Relaxed structures: In2Au4SbBi

The In and Sb atoms of In2Au4SbBi were arranged in different patterns on the sites that they share. All patterns used one cell of 16 atoms with 6 of these sites, and the atoms and the lattice relaxed.

In2Au4SbBi (F222), relaxed in PBEsol (VASP) (doubtful: the k-mesh, or the interpolation on it, may be too coarse):
{"group": "F222", "cell": {"a": 7.992, "b": 8.141, "c": 11.345}, "sites": [["Au", "8g", 0, 0, 0.2564], ["Au", "8h", 0.25, 0.25, 0.0019], ["Bi", "4a", 0, 0, 0], ["In", "4b", 0, 0, 0.5], ["In", "4c", 0.25, 0.25, 0.25], ["Sb", "4d", 0.25, 0.25, 0.75]]}
